Relaxed structures: Cd2ZnTe3

Films of Cd2ZnTe3 with (100) faces were cut to different thicknesses. Each has the bulk's composition, and bare surfaces. Indices refer to the conventional cell of the ordered crystal (I-4m2). On the cubic axes of the simpler crystal in which Zn and Cd aren't told apart, (100) is of the type {110}. The in-plane lattice was held at the bulk's, and all atoms relaxed.

The (100) surface of Cd2ZnTe3 (I-4m2), 4.6 Å film, relaxed in PBE (VASP):
12
Lattice="4.5706 0 0 0 19.4851 0 0 0 15.2853" pbc="T T F"
Te 0 4.646 6.235
Te 0 17.798 6.247
Te 0 10.957 6.284
Cd 2.285 3.419 7.307
Zn 2.285 9.959 7.271
Cd 2.285 16.548 7.3
Zn 0 0.216 8.014
Cd 0 6.805 7.985
Cd 0 13.162 7.978
Te 2.285 1.214 9.002
Te 2.285 8.055 9.038
Te 2.285 14.389 9.05

The (100) surface of Cd2ZnTe3 (I-4m2), 6.9 Å film, relaxed in PBE (VASP):
18
Lattice="4.5706 0 0 0 19.4851 0 0 0 17.5706" pbc="T T F"
Te 0 4.902 6.26
Te 0 11.157 6.306
Te 0 18.033 6.396
Cd 2.285 3.461 6.961
Zn 2.285 9.987 7.01
Cd 2.285 16.551 7
Te 2.285 1.306 8.785
Cd 0 6.252 8.785
Te 2.285 8.039 8.785
Cd 0 12.589 8.785
Te 2.285 14.365 8.785
Zn 0 19.247 8.785
Cd 2.285 3.461 10.61
Zn 2.285 9.987 10.561
Cd 2.285 16.551 10.57
Te 0 18.033 11.174
Te 0 4.902 11.311
Te 0 11.157 11.265

The (100) surface of Cd2ZnTe3 (I-4m2), 9.1 Å film, relaxed in PBE (VASP):
24
Lattice="4.5706 0 0 0 19.4851 0 0 0 19.8559" pbc="T T F"
Te 0 4.928 6.212
Te 0 11.073 6.285
Te 0 18.046 6.315
Cd 2.285 3.553 7.064
Zn 2.285 9.995 7.14
Cd 2.285 16.638 7.095
Cd 0 6.392 8.628
Cd 0 12.721 8.59
Zn 0 19.371 8.603
Te 2.285 1.375 8.829
Te 2.285 14.446 8.836
Te 2.285 8.114 8.975
Te 0 17.857 10.881
Te 0 4.703 11.02
Te 0 11.118 11.027
Cd 2.285 16.134 11.228
Cd 2.285 2.979 11.265
Zn 2.285 9.629 11.253
Zn 0 0.253 12.716
Cd 0 6.895 12.761
Cd 0 13.296 12.792
Te 2.285 8.303 13.541
Te 2.285 1.33 13.57
Te 2.285 14.671 13.644
